Relaxed structures: InGaPAs

In InGaPAs, every In atom was replaced by Sb, Au or Tl. Each began in the structure of InGaPAs, and the atoms and the lattice relaxed within its symmetry.

TlGaPAs (R3m), held on the lattice of InGaPAs, relaxed in PBE (Quantum ESPRESSO):
{"group": "R3m", "cell": {"a": 4.13, "c": 20.409}, "sites": [["As", "3a", 0, 0, 0.383], ["Ga", "3a", 0, 0, 0.5029], ["P", "3a", 0, 0, 0.8685], ["Tl", "3a", 0, 0, 0.9956]]}
